Relaxed structures: ZrO2

Hydrostatic pressure was applied to ZrO2. The atoms and the lattice relaxed at each pressure.

ZrO2 (Fm-3m), at 3 GPa, relaxed in PBE (GPAW):
{"group": "Fm-3m", "cell": {"a": 5.081}, "sites": [["O", "8c", 0.25, 0.25, 0.25], ["Zr", "4a", 0, 0, 0]]}

ZrO2 (Fm-3m), at 6 GPa, relaxed in PBE (GPAW):
{"group": "Fm-3m", "cell": {"a": 5.061}, "sites": [["O", "8c", 0.25, 0.25, 0.25], ["Zr", "4a", 0, 0, 0]]}

ZrO2 (Fm-3m), at 9 GPa, relaxed in PBE (GPAW):
{"group": "Fm-3m", "cell": {"a": 5.043}, "sites": [["O", "8c", 0.25, 0.25, 0.25], ["Zr", "4a", 0, 0, 0]]}
